Relaxed structures: InAlO3

The amount of N in InAlO3 was varied, by putting it in place of one O atom (next to 2 Al and 2 In) in cells of 40 and 10 atoms. In each cell the atoms and the lattice relaxed.

N substituting for O (next to 2 Al and 2 In) in InAlO3 (R32), 4.17% N, spin-polarized, relaxed in PBEsol (VASP):
{"group": "C2", "cell": {"a": 10.923, "b": 10.43, "c": 7.486, "beta": 93.51}, "sites": [["Al", "4c", 0.1022, 0, 0.3957], ["Al", "4c", 0.1067, 0.503, 0.4035], ["Al", "4c", 0.1466, 0.2486, 0.1037], ["Al", "4c", 0.1471, 0.7496, 0.1029], ["In", "4c", 0.1075, 0.4999, 0.8904], ["In", "4c", 0.1082, 0.9993, 0.8936], ["In", "4c", 0.1416, 0.2483, 0.6061], ["In", "4c", 0.1429, 0.7528, 0.6074], ["N", "2b", 0, 0.3646, 0.5], ["O", "2a", 0, 0.1681, 0], ["O", "2a", 0, 0.6673, 0], ["O", "2b", 0, 0.8651, 0.5], ["O", "4c", 0.0665, 0.0663, 0.6364], ["O", "4c", 0.0668, 0.5718, 0.636], ["O", "4c", 0.0829, 0.4136, 0.1757], ["O", "4c", 0.0841, 0.9143, 0.1675], ["O", "4c", 0.1673, 0.1632, 0.3287], ["O", "4c", 0.1677, 0.6666, 0.3324], ["O", "4c", 0.1815, 0.3173, 0.8664], ["O", "4c", 0.1837, 0.8175, 0.8661], ["O", "4c", 0.2469, 0.9212, 0.4983], ["O", "4c", 0.2488, 0.6141, 0.002]]}

N substituting for O (next to 2 Al and 2 In) in InAlO3 (R32), 16.7% N, spin-polarized, relaxed in PBEsol (VASP):
10
Lattice="2.6503 4.5904 0.0001 2.5685 -4.5432 -0.0873 -2.5466 -1.5901 -4.4925" pbc="T T T"
O 0.959 1.423 -4.442
Al 0.084 -3.093 -3.691
In 2.642 -1.525 -3.11
O 1.424 -3.024 -2.298
O -0.659 -1.821 -2.282
N 1.929 0.255 -2.29
In 0.031 -0.018 -1.47
Al 2.602 1.574 -0.888
O 3.425 -0.001 -0.138
O 0.914 1.583 0
